CaV3Rh4O12 (Im-3)

The starting structure is that of CaCu3Pt4O12 (Im-3), with Cu replaced by V, and Pt replaced by Rh.

Method
VASP relaxed the atoms and the lattice in PBE+U, with PBE PAW potentials (O, Ca_pv, V_pv, Rh_pv), a 520 eV cutoff, Gaussian smearing of 0.05 eV, U = 3.25 eV on V d and 4×4×4 k-points along the computed cell's own vectors. r2SCAN was run once at that geometry, with no U, from the same starting spins. The spins are collinear and spin–orbit coupling is left out, so no moment has an orbital part. An atom's moment is the part within a sphere round it, so the atoms' moments needn't add up to the cell's. In a test, such moments on V to Ni lay typically 0.2 to 0.4 μB from measured ordered moments. In a test, a search of spin orders like the one below ended with antiparallel spins for three in four known antiferromagnets, and with parallel ones for seven in eight ferromagnets.

Computing times, on virtual CPUs of a shared Intel Xeon server
Method | k-points | Work | Runs | Total CPU time
PBE+U (VASP) | 4×4×4 | 1 cell of 20 atoms, relaxed | 4 | 1.8 h
r2SCAN (VASP) | 4×4×4 | 1 cell of 20 atoms, fixed geometry | 1 | 32 min
A total includes any relaxation, mostly from another method's geometry, and further runs for band edges, spin states, other properties or references, whose cells and meshes can differ.

A machine-learned potential finds that the relaxed structure, once disturbed, distorts and gains about 78 meV per atom or more. In a metal, r2SCAN tends to overstate moments. The PBE+U formation energy is against the pure elements, each relaxed by the same method but with no U on V. It includes the fitted corrections of Wang et al. (2021) that the Materials Project uses: −0.687 eV for each O and −1.700 eV for each V. In a test on known compounds, such values lay typically 0.05 eV per atom from measured enthalpies, and over 0.18 in one case of ten. It doesn't show whether the crystal is stable against other compounds.

Results
Net spin moment of the 20-atom cell: PBE+U gives 5.93 μB, r2SCAN gives 4.99 μB
Formation energy: PBE+U gives −1.814 eV/atom
Volume: PBE+U gives 10.96 Å³ per atom

In PBE+U the state given has parallel spins, and no gap or one of under 0.1 eV. Its spins started with sizes of 3 μB on V and 1 μB on Rh. The crystal was first relaxed from a start with parallel spins, and one other pattern of signs was then tried at that geometry. The first state is the one given. The other had antiparallel spins that don't cancel, with a net moment of 1.97 μB for this cell, and lay within 1 meV per atom of V of it, above or below. So small a difference leaves the true order open. The relaxation kept the symmetry of the atoms and their starting spins. Any distortions of under 0.02 Å were then averaged out. r2SCAN reached another spin state than PBE+U did.

Structure
The crystal is cubic (Im-3). Its 20-atom cell in fractional coordinates:
a, b, c = 6.58, 6.58, 6.58 Å; α, β, γ = 109.47°, 109.47°, 109.47°
O 0.6863 0.8194 0.5057
O 0.6863 0.1806 0.8669
O 0.3137 0.8194 0.1331
O 0.3137 0.1806 0.4943
O 0.8194 0.5057 0.6863
O 0.1806 0.8669 0.6863
O 0.8194 0.1331 0.3137
O 0.1806 0.4943 0.3137
O 0.5057 0.6863 0.8194
O 0.8669 0.6863 0.1806
O 0.1331 0.3137 0.8194
O 0.4943 0.3137 0.1806
Ca 0 0 0
V 0.5 0.5 0
V 0.5 0 0.5
V 0 0.5 0.5
Rh 0 0 0.5
Rh 0.5 0 0
Rh 0 0.5 0
Rh 0.5 0.5 0.5

Spin moments in μB, in the same order of atoms:
PBE+U: −0.02 −0.02 −0.02 −0.02 −0.02 −0.02 −0.02 −0.02 −0.02 −0.02 −0.02 −0.02 0.00 1.93 1.93 1.93 0.03 0.03 0.03 0.03
r2SCAN: −0.06 −0.06 −0.06 −0.06 −0.06 −0.06 −0.06 −0.06 −0.06 −0.06 −0.06 −0.06 0.01 1.87 1.87 1.87 −0.07 −0.07 −0.07 −0.07